Computed properties of TaZr3CN3 (Pmm2)

This crystal was modelled from HfZr3CN3 (Pmm2; itself made from ZrN by substitution) by replacing Hf by Ta.

How was it computed?
Structure relaxed by PBEsol in our DFT code. Relaxed separately: the hybrid HSE06 (our DFT code).

Computing times, on virtual CPUs of a shared AMD EPYC server
Method | k-points | One run
PBEsol (our DFT code) | 11×8×6 | 65 s on 1 CPU
r2SCAN (our DFT code) | 11×8×6 | 1.7 min on 1 CPU
MS1 (VASP) | 11×8×6 | not given
HSE06 (our DFT code) | 9×7×5 | 96 s on 4 CPUs
HSE03 (our DFT code) | 9×7×5 | 1.7 min on 4 CPUs
One run is the wall time to compute the 8-atom cell from scratch, at fixed geometry with those k-points, plus any analysis of its bands, orbitals and charges, which differs between methods.

The formation energy's elemental references include diamond-cubic C. The resistivity is only the part that phonons cause in a perfect, ordered crystal, by the Boltzmann equation with harmonic phonons and no thermal expansion. In tests, half of 74 compounds measured 1.1 to 2 times r2SCAN's value, or 1.2 to 2.1 times PBEsol's, in part from their defects. A quarter measured more, carbides often several times as much, and a few about a third less than was computed. Spin-orbit coupling is left out, and can matter with Ta: in tests with Ta, W, Re, Ir and Pt, leaving it out put the resistivity 4 to 36% low. The mean over directions is the inverse of the mean conductivity, and is near a polycrystal's value. HSE06 tends to make a metal's bands too wide and its moments too large, so a GGA is often nearer to measurement.

Where are the atoms?
The crystal is orthorhombic (Pmm2). Its primitive cell in fractional coordinates:
a, b, c = 3.2, 4.53, 6.413 Å; α, β, γ = 90°, 90°, 90°
C 0 0 0.9906
N 0.5 0.5 0.2521
N 0 0 0.5083
N 0.5 0.5 0.7479
Zr 0 0.5 0.5009
Zr 0 0.5 0.9972
Zr 0.5 0 0.2453
Ta 0.5 0 0.7578

What does the calculation predict?
Formation energy (eV/atom): PBEsol gives −1.550, HSE06 gives −1.507
Volume per atom (Å³): PBEsol gives 11.62, HSE06 gives 11.70
Resistivity from phonons at 300 K (mean over directions), in μΩ cm: PBEsol gives 21.1
Bulk modulus (GPa): PBEsol gives 280

It has no band gap in PBEsol, and the states at the Fermi level are mainly Zr d and Ta d. It has none in HSE06 or HSE03 either.

What is known of its stability?
At 0 K, PBEsol finds no imaginary vibration in a supercell of 192 atoms.